Computed properties of OsRu3As8 (C2/m)

OsRu3As8 was modelled from RuP2 (Pnnm) by replacing 25% of the Ru by Os in an ordered pattern, then replacing P by As.

How was it computed?
Our DFT code relaxed the cell in PBEsol, with our DFT code's soft PAW datasets, plane waves to 420 eV, Gaussian smearing of 0.02 eV. That geometry also served for the hybrid HSEsol (VASP). A copy was also relaxed with the machine-learned potential PET-OMat-S.

Computing times, on virtual CPUs of a shared Intel Xeon (Granite Rapids) server
Method | k-points | One run
PBEsol (our DFT code) | 5×5×4 | 2.2 min on 1 CPU
GLLB-SC (GPAW) | 5×5×4 | not given
HSEsol (VASP) | 3×3×3 | not given
PET-OMat-S | n/a | under 1 s on 1 CPU
One run is the wall time to compute the 12-atom cell from scratch, at fixed geometry with those k-points, plus any analysis of its bands, orbitals and charges, which differs between methods.

The HSEsol k-mesh misses a band edge, which was reached by a step of 0.39 eV along the PBEsol bands. Spin-orbit coupling is left out of the properties listed below, though the crystal holds Os. In PBEsol, the conduction edge lies off the points of symmetry and was only roughly located, which at times puts the electron mass 10% or more off. A review of the runs doubts the band gap from HSEsol (VASP), as the step to a band edge, which was taken from another method's bands, may not hold here.

Where are the atoms?
The crystal is monoclinic (C2/m). Its primitive cell in POSCAR format:
OsRu3As8
1.0
0 0 5.9533
5.4244 0.0017 2.9766
0.002 6.1724 0
As Os Ru
8 1 3
Direct
0.0854 0.3292 0.8655
0.5855 0.329 0.8652
0.9146 0.6708 0.1345
0.4145 0.671 0.1348
0.9141 0.1703 0.3646
0.4156 0.1703 0.3646
0.5844 0.8297 0.6354
0.0859 0.8297 0.6354
0 0.5 0.5
0.5 0.5 0.5
0 0 0
0.5 0 0

What does the calculation predict?
Property | PBEsol | HSEsol | PET-OMat-S
Band gap (eV) | 0.51 | 1.23 | n/a
Formation energy (eV/atom) | −0.377 | n/a | −0.318
Volume per atom (Å³) | 16.61 | n/a | 17.25
Bulk modulus (GPa) | 172 | n/a | 156
Harmonic-mean electron mass (m_e) | 0.731 | n/a | n/a
Shear modulus (GPa) | 118 | n/a | 101

In PBEsol the gap is indirect; the conduction edge is mainly Ru d and As p.

What is known of its stability?
At 0 K, PBEsol finds no imaginary vibration at the zone centre.